SnGeS4 (I-4)

The starting structure is that of GeS2 (I-42d), with half of the Ge replaced by Sn in one ordered arrangement.

Method
Structure relaxed by PBEsol in the program GPAW. Also run on that structure: G0W0@PBE (VASP) and mBJ (VASP). Relaxed separately: the machine-learned potential PET-OMat-S.

Computing times, on virtual CPUs of a shared server
Method | k-points | One run
PBEsol (GPAW) | 6×6×6 | 74 s on 2 CPUs
mBJ (VASP) | 6×6×6 | not given
HSE06 (VASP) | 4×4×4 | not given
G0W0@PBE (VASP) | 3×3×3 | not given
PET-OMat-S | n/a | under 1 s on 1 CPU
One run is the wall time to compute the 6-atom cell from scratch, at fixed geometry with those k-points, plus any analysis of its bands, orbitals and charges, which differs between methods.

The G0W0@PBE gap is rough, as its k-mesh is coarse. The formation energy's elemental references include the S8 molecule.

Properties
Property | Method and value
Band gap (eV) | PBEsol gives 1.97, G0W0@PBE gives 3.21, mBJ gives 2.94
Formation energy (eV/atom) | PBEsol gives −0.344, PET-OMat-S gives −0.331
Volume per atom (Å³) | PBEsol gives 25.43, PET-OMat-S gives 28.13
Bulk modulus (GPa) | PET-OMat-S gives 14
Harmonic-mean electron mass (m_e) | PBEsol gives 0.327
Harmonic-mean hole mass (m_e) | PBEsol gives 0.55

In PBEsol the gap is direct; the valence edge is mainly S p; the conduction edge is mainly S p, Sn s and S s.

Stability
At 0 K, PET-OMat-S finds no imaginary vibration in a supercell of 48 atoms.

Structure
data_SnGeS4
_symmetry_space_group_name_H-M 'I-4'
_symmetry_Int_Tables_number 82
_cell_length_a 5.692
_cell_length_b 5.692
_cell_length_c 9.419
_cell_angle_alpha 90
_cell_angle_beta 90
_cell_angle_gamma 90
loop_
_atom_site_label
_atom_site_fract_x
_atom_site_fract_y
_atom_site_fract_z
S1 0.2725 0.2527 0.3782
Ge1 0 0 0
Sn1 0 0.5 0.25

Sn has 4 S at 2.42 Å; Ge has 4 S at 2.23 Å.